Computed properties of SrMg3SnN4 (Cm)

The starting structure is a calculated one, made by putting other elements into a structure from the Materials Project or the Crystallography Open Database and relaxing it with the learned potential PET-OMat.

Method
We optimised the atoms and lattice with plane-wave r2SCAN in VASP, keeping the symmetry. We then ran the hybrid HSE06 (VASP) on the result. For comparison we relaxed it with PBEsol (VASP) and the machine-learned potential PET-OMAD-S.

Computing times, on virtual CPUs of a shared Intel Xeon server
Method | k-points | One run
r2SCAN (VASP) | 8×8×8 | 4.8 min on 2 CPUs
PBEsol (VASP) | 8×8×8 | 2.4 min on 2 CPUs
r2SCAN+rVV10 (VASP) | 8×8×8 | 5.7 min on 2 CPUs
HSE06 (VASP) | 5×5×5 | 11 min on 16 CPUs
HSEsol (VASP) | 5×5×5 | 11 min on 16 CPUs
PET-OMAD-S | n/a | under 1 s on 1 CPU
One run is the wall time to compute the 9-atom cell from scratch, at fixed geometry with those k-points, plus any analysis of its bands, orbitals and charges, which differs between methods.

Structure
The crystal is monoclinic (Cm). Its primitive cell in fractional coordinates:
a, b, c = 3.454, 6.28, 6.332 Å; α, β, γ = 85.04°, 105.83°, 105.96°
N 0.767 0.1938 0.3401
N 0.6014 0.3857 0.8171
N 0.4121 0.6797 0.1446
N 0.2531 0.8692 0.6369
Mg 0.8249 0.4894 0.1603
Mg 0.6323 0.8185 0.446
Mg 0.1977 0.5797 0.8158
Sr 0.0011 0.0022 0.0001
Sn 0.3719 0.202 0.5418

Mg has 4 N at 2.03 to 2.35 Å; Sn has 4 N at 2.02 to 2.12 Å.

Stability
At 0 K, PET-OMAD-S finds no imaginary vibration in a supercell of 18 atoms.

Properties
Property | r2SCAN | HSE06 | PBEsol | PET-OMAD-S
Band gap (eV) | 1.40 | 2.04 | 0.91 | n/a
Formation energy (eV/atom) | −0.790 | n/a | −0.697 | −0.684
Volume per atom (Å³) | 14.11 | n/a | 14.07 | 14.08
Bulk modulus (GPa) | n/a | n/a | 102 | 99
Harmonic-mean electron mass (m_e) | 0.215 | n/a | 0.170 | n/a
Shear modulus (GPa) | n/a | n/a | 49 | 45

In r2SCAN the gap is nearly direct; the valence edge is mainly N p.